Relaxed structures: Mo2SSe2Te

In Mo2SSe2Te, one S atom in 4 was replaced by As, Br or I. All runs used one cell of 24 atoms, in which the atoms and the lattice relaxed.

As substituting for S in Mo2SSe2Te (P3m1), 1 in 4, relaxed in PBE+D3(BJ) (VASP):
{"group": "P3m1", "cell": {"a": 6.627, "c": 12.685}, "sites": [["As", "1a", 0, 0, 0.3968], ["Mo", "1a", 0, 0, 0.7423], ["Mo", "1b", "1/3", "2/3", 0.2699], ["Mo", "3d", 0.3377, 0.1688, 0.2697], ["Mo", "3d", 0.5, 0, 0.7415], ["S", "3d", 0, 0.5, 0.3841], ["Se", "1b", "1/3", "2/3", 0.6104], ["Se", "1b", "1/3", "2/3", 0.8724], ["Se", "3d", 0.3318, 0.1659, 0.6106], ["Se", "3d", 0.3337, 0.1668, 0.8729], ["Te", "1a", 0, 0, 0.1215], ["Te", "3d", 0.0017, 0.5009, 0.1168]]}

Br substituting for S in Mo2SSe2Te (P3m1), 1 in 4, spin-polarized, relaxed in PBE+D3(BJ) (VASP):
{"group": "P3m1", "cell": {"a": 6.605, "c": 12.894}, "sites": [["Br", "1a", 0, 0, 0.3961], ["Mo", "1a", 0, 0, 0.745], ["Mo", "1b", "1/3", "2/3", 0.2644], ["Mo", "3d", 0.0002, 0.5001, 0.7455], ["Mo", "3d", 0.3461, 0.1731, 0.2653], ["S", "3d", 0.0015, 0.5007, 0.3804], ["Se", "1b", "1/3", "2/3", 0.6156], ["Se", "1b", "1/3", "2/3", 0.8748], ["Se", "3d", 0.3328, 0.1664, 0.8748], ["Se", "3d", 0.3347, 0.1674, 0.616], ["Te", "1a", 0, 0, 0.1196], ["Te", "3d", 0.5002, 0.0004, 0.1128]]}

I substituting for S in Mo2SSe2Te (P3m1), 1 in 4, spin-polarized, relaxed in PBE+D3(BJ) (VASP):
{"group": "P3m1", "cell": {"a": 6.626, "c": 13.036}, "sites": [["I", "1a", 0, 0, 0.404], ["Mo", "1a", 0, 0, 0.747], ["Mo", "1b", "1/3", "2/3", 0.2607], ["Mo", "3d", 0.0005, 0.5003, 0.7481], ["Mo", "3d", 0.3488, 0.1744, 0.2613], ["S", "3d", 0.0017, 0.5009, 0.3755], ["Se", "1b", "1/3", "2/3", 0.6193], ["Se", "1b", "1/3", "2/3", 0.8758], ["Se", "3d", 0.3324, 0.1662, 0.8756], ["Se", "3d", 0.3361, 0.168, 0.6203], ["Te", "1a", 0, 0, 0.1197], ["Te", "3d", 0.0005, 0.5003, 0.1104]]}
